Crystal record: Sr2SbBr (I41/amd)

The starting structure is a calculated one from the Alexandria database (agm003627107).

Method
Our DFT code relaxed the cell in HSE06, with our DFT code's soft PAW datasets, plane waves to 420 eV, Gaussian smearing of 0.02 eV. A copy was also relaxed with r2SCAN (our DFT code) and the machine-learned potential PET-OMAD-S.

Computing times, on virtual CPUs of a shared AMD EPYC server
Method | k-points | One run
HSE06 (our DFT code) | 6×6×6 | 54 s on 8 CPUs
r2SCAN (our DFT code) | 6×6×6 | 64 s on 1 CPU
MS-B86bl (VASP) | 6×6×6 | not given
GLLB-SC (GPAW) | 6×6×6 | not given
DSH (our DFT code) | 3×3×3 | 90 s on 1 CPU
PET-OMAD-S | n/a | under 1 s on 1 CPU
One run is the wall time to compute the 8-atom cell from scratch, at fixed geometry with those k-points, plus any analysis of its bands, orbitals and charges, which differs between methods. One run of DSH (our DFT code) leaves out the run for its permittivity.

Spin-orbit coupling is left out of the properties listed below, though the crystal holds Sb. The formation energy's elemental references include the Br2 molecule.

Structure
The crystal is tetragonal (I41/amd). Its primitive cell in extended XYZ format, in Å:
8
Lattice="-3.2747 3.2747 6.871 3.2747 -3.2747 6.871 3.2747 3.2747 -6.871" pbc="T T T"
Br 0 0 0
Br 0 3.275 3.436
Sr 0 0 10.111
Sr 3.275 0 0.196
Sr 3.275 0 6.675
Sr 0 0 3.632
Sb 3.275 0 3.436
Sb 0 0 6.871

Sr has 3 Br at 3.28 to 3.63 and 3 Sb at 3.24 to 3.28 Å.

Properties
Property | HSE06 | r2SCAN | PET-OMAD-S
Band gap (eV) | 1.66 | 1.30 | n/a
Formation energy (eV/atom) | −1.664 | −1.785 | −1.537
Volume per atom (Å³) | 36.84 | 36.57 | 34.74
Bulk modulus (GPa) | n/a | n/a | 28
Harmonic-mean hole mass (m_e) | n/a | 0.47 | n/a
Shear modulus (GPa) | n/a | n/a | 19

In HSE06 the gap is nearly direct. GLLB-SC in the program GPAW disagrees on the band gap, giving 2.50 eV. LDA in our DFT code disagrees on the band gap, giving 0.56 eV.

Stability
At 0 K, HSE06 finds no imaginary vibration at the zone centre.